Relaxed structures: Pd4Se3S5

The amount of I in Pd4Se3S5 was varied, by putting it in place of one S atom (site 3 of 3) in cells of 24 and 12 atoms. In each cell the atoms and the lattice relaxed.

I substituting for S (site 3 of 3) in Pd4Se3S5 (R3), 10% I, relaxed in r2SCAN (VASP):
{"group": "R3", "cell": {"a": 8.565, "c": 21.498}, "sites": [["I", "3a", 0, 0, 0.6849], ["Pd", "3a", 0, 0, 0.005], ["Pd", "3a", 0, 0, 0.5024], ["Pd", "9b", 0.0003, 0.4936, 0.5012], ["Pd", "9b", 0.0219, 0.5024, 0.9954], ["S", "3a", 0, 0, 0.1974], ["S", "3a", 0, 0, 0.2946], ["S", "3a", 0, 0, 0.8297], ["S", "9b", 0.0291, 0.2667, 0.5637], ["S", "9b", 0.0315, 0.2653, 0.0668], ["Se", "9b", 0.0911, 0.6868, 0.1009], ["Se", "9b", 0.0967, 0.6895, 0.6007]]}

I substituting for S (site 3 of 3) in Pd4Se3S5 (R3), 10% I, relaxed in PBEsol (VASP):
{"group": "R3", "cell": {"a": 8.467, "c": 21.068}, "sites": [["I", "3a", 0, 0, 0.1852], ["Pd", "3a", 0, 0, 0.0031], ["Pd", "3a", 0, 0, 0.506], ["Pd", "9b", 0.0232, 0.5023, 0.4957], ["Pd", "9b", 0.1592, 0.3367, 0.3335], ["S", "3a", 0, 0, 0.3304], ["S", "3a", 0, 0, 0.6949], ["S", "3a", 0, 0, 0.7949], ["S", "9b", 0.0236, 0.2632, 0.0637], ["S", "9b", 0.0267, 0.2644, 0.5661], ["Se", "9b", 0.0891, 0.6823, 0.6016], ["Se", "9b", 0.0947, 0.6838, 0.1012]]}

I substituting for S (site 3 of 3) in Pd4Se3S5 (R3), 20% I, relaxed in r2SCAN (VASP):
{"group": "R3", "cell": {"a": 8.602, "c": 11.143}, "sites": [["I", "3a", 0, 0, 0.8673], ["Pd", "3a", 0, 0, 0.5069], ["Pd", "9b", 0.1703, 0.8172, 0.8327], ["S", "3a", 0, 0, 0.1473], ["S", "9b", 0.103, 0.7052, 0.2917], ["Se", "9b", 0.0202, 0.2612, 0.3684]]}

I substituting for S (site 3 of 3) in Pd4Se3S5 (R3), 20% I, relaxed in PBEsol (VASP):
{"group": "R3", "cell": {"a": 8.541, "c": 10.736}, "sites": [["I", "3a", 0, 0, 0.8691], ["Pd", "3a", 0, 0, 0.5089], ["Pd", "9b", 0.1661, 0.8161, 0.8277], ["S", "3a", 0, 0, 0.1502], ["S", "9b", 0.0972, 0.6974, 0.2936], ["Se", "9b", 0.016, 0.2573, 0.3693]]}
